Relaxed structures: In

Films of In with (100) faces were cut to different thicknesses. Each has the bulk's composition, and bare surfaces. The in-plane lattice was held at the bulk's, and all atoms relaxed.

The (100) surface of In (I4/mmm), 6.7 Å film, relaxed in r2SCAN:
4
Lattice="3.392 0 0 0 4.5698 0 0 0 18.0409" pbc="T T F"
In 1.696 2.285 6.637
In 0 0 8.088
In 1.696 2.285 9.953
In 0 0 11.404

The (100) surface of In (I4/mmm), 6.7 Å film, relaxed in PBEsol:
4
Lattice="3.3767 0 0 0 4.4911 0 0 0 18.0409" pbc="T T F"
In 1.688 2.246 6.555
In 0 0 8.14
In 1.688 2.246 9.901
In 0 0 11.486

The (100) surface of In (I4/mmm), 10.1 Å film, relaxed in r2SCAN:
6
Lattice="3.392 0 0 0 4.5698 0 0 0 21.4015" pbc="T T F"
In 1.696 2.285 6.741
In 0 0 8.221
In 1.696 2.285 9.948
In 0 0 11.453
In 1.696 2.285 13.18
In 0 0 14.661

The (100) surface of In (I4/mmm), 10.1 Å film, relaxed in PBEsol:
6
Lattice="3.3767 0 0 0 4.4911 0 0 0 21.4015" pbc="T T F"
In 1.688 2.246 6.739
In 0 0 8.23
In 1.688 2.246 9.938
In 0 0 11.464
In 1.688 2.246 13.171
In 0 0 14.662

The (100) surface of In (I4/mmm), 13.4 Å film, relaxed in r2SCAN:
8
Lattice="3.392 0 0 0 4.5698 0 0 0 24.7622" pbc="T T F"
In 1.696 2.285 6.516
In 0 0 8.113
In 1.696 2.285 9.864
In 0 0 11.511
In 1.696 2.285 13.251
In 0 0 14.898
In 1.696 2.285 16.649
In 0 0 18.246

The (100) surface of In (I4/mmm), 13.4 Å film, relaxed in PBEsol:
8
Lattice="3.3767 0 0 0 4.4911 0 0 0 24.7622" pbc="T T F"
In 1.688 2.246 6.539
In 0 0 8.15
In 1.688 2.246 9.862
In 0 0 11.524
In 1.688 2.246 13.238
In 0 0 14.9
In 1.688 2.246 16.612
In 0 0 18.223

The (100) surface of In (I4/mmm), 16.8 Å film, relaxed in r2SCAN:
10
Lattice="3.392 0 0 0 4.5698 0 0 0 28.1228" pbc="T T F"
In 1.696 2.285 6.669
In 0 0 8.176
In 1.696 2.285 9.912
In 0 0 11.501
In 1.696 2.285 13.222
In 0 0 14.901
In 1.696 2.285 16.621
In 0 0 18.211
In 1.696 2.285 19.947
In 0 0 21.454

The (100) surface of In (I4/mmm), 16.8 Å film, relaxed in PBEsol:
10
Lattice="3.3767 0 0 0 4.4911 0 0 0 28.1228" pbc="T T F"
In 1.688 2.246 6.698
In 0 0 8.224
In 1.688 2.246 9.924
In 0 0 11.533
In 1.688 2.246 13.218
In 0 0 14.905
In 1.688 2.246 16.59
In 0 0 18.199
In 1.688 2.246 19.899
In 0 0 21.425
